ZnTiFeO4 (P4122)

The starting structure is that of Zn2TiO4 (P4122), with the Zn on one of its sites replaced by Fe.

Method
VASP relaxed the atoms and the lattice in PBE+U, with PBE PAW potentials (O, Ti_pv, Fe_pv, Zn), a 520 eV cutoff, Gaussian smearing of 0.05 eV, U = 5.3 eV on Fe d and 4×4×3 k-points along the computed cell's own vectors. r2SCAN was run once at that geometry, with no U, from the same starting spins. The spins are collinear and spin–orbit coupling is left out, so no moment has an orbital part. An atom's moment is the part within a sphere round it, so the atoms' moments needn't add up to the cell's. In a test, such moments on V to Ni lay typically 0.2 to 0.4 μB from measured ordered moments. In a test, a search of spin orders like the one below ended with antiparallel spins for three in four known antiferromagnets, and with parallel ones for seven in eight ferromagnets.

Computing times, on virtual CPUs of a shared Intel Xeon server
Method | k-points | Work | Runs | Total CPU time
PBE+U (VASP) | 4×4×3 | 1 cell of 28 atoms, relaxed | 7 | 15 h
r2SCAN (VASP) | 4×4×3 | 1 cell of 28 atoms, fixed geometry | 1 | 5.9 h
A total includes any relaxation, mostly from another method's geometry, and further runs for band edges, spin states, other properties or references, whose cells and meshes can differ.

The PBE+U formation energy is against the pure elements, each relaxed by the same method but with no U on Fe. It includes the fitted corrections of Wang et al. (2021) that the Materials Project uses: −0.687 eV for each O and −2.256 eV for each Fe. In a test on known compounds, such values lay typically 0.05 eV per atom from measured enthalpies, and over 0.18 in one case of ten. It doesn't show whether the crystal is stable against other compounds.

Structure
The crystal is tetragonal (P4122). Its 28-atom cell in POSCAR format:
ZnTiFeO4
1.0
6.1849 0 0
0 6.1849 0
0 0 8.3857
O Ti Fe Zn
16 4 4 4
Direct
0.967 0.7341 0.2472
0.2659 0.967 0.4972
0.7341 0.033 0.9972
0.967 0.2659 0.2528
0.033 0.7341 0.7528
0.033 0.2659 0.7472
0.7341 0.967 0.5028
0.2659 0.033 0.0028
0.5198 0.2684 0.2347
0.7316 0.5198 0.4847
0.2684 0.4802 0.9847
0.5198 0.7316 0.2653
0.4802 0.2684 0.7653
0.4802 0.7316 0.7347
0.2684 0.5198 0.5153
0.7316 0.4802 0.0153
0.5 0.2399 0
0.7601 0.5 0.25
0.2399 0.5 0.75
0.5 0.7601 0.5
0.2525 0.2525 0.375
0.7475 0.2525 0.625
0.2525 0.7475 0.125
0.7475 0.7475 0.875
0 0.2457 0
0.7543 0 0.25
0.2457 0 0.75
0 0.7543 0.5

Spin moments in μB, in the same order of atoms:
PBE+U: −0.01 0.01 0.01 0.01 0.01 −0.01 −0.01 −0.01 0.02 −0.02 −0.02 −0.02 −0.02 0.02 0.02 0.02 0.00 0.00 0.00 0.00 3.72 −3.72 −3.72 3.72 0.00 0.00 0.00 0.00
r2SCAN: −0.04 0.04 0.04 0.04 0.04 −0.04 −0.04 −0.04 0.05 −0.05 −0.05 −0.05 −0.05 0.05 0.05 0.05 0.00 0.00 0.00 0.00 3.61 −3.61 −3.61 3.61 0.00 0.00 0.00 0.00

Results
Property | Method and value
Net spin moment of the 28-atom cell | PBE+U gives 0.00 μB, r2SCAN gives 0.00 μB
Formation energy | PBE+U gives −2.409 eV/atom
Volume | PBE+U gives 11.46 Å³ per atom

In PBE+U the state given has antiparallel spins that cancel, and a gap at the computed k-points. Its spins started with sizes of 5 μB on Fe. The crystal was first relaxed from a start with parallel spins, and two other patterns of signs were then tried at that geometry. The lower lay 10 meV per atom of Fe below the first state, so it was relaxed in its turn and is the one given. The first had parallel spins, with a net moment of 16.00 μB for this cell. An order that wasn't tried may lie lower. The relaxation kept the symmetry of the atoms and their starting spins. Any distortions of under 0.02 Å were then averaged out.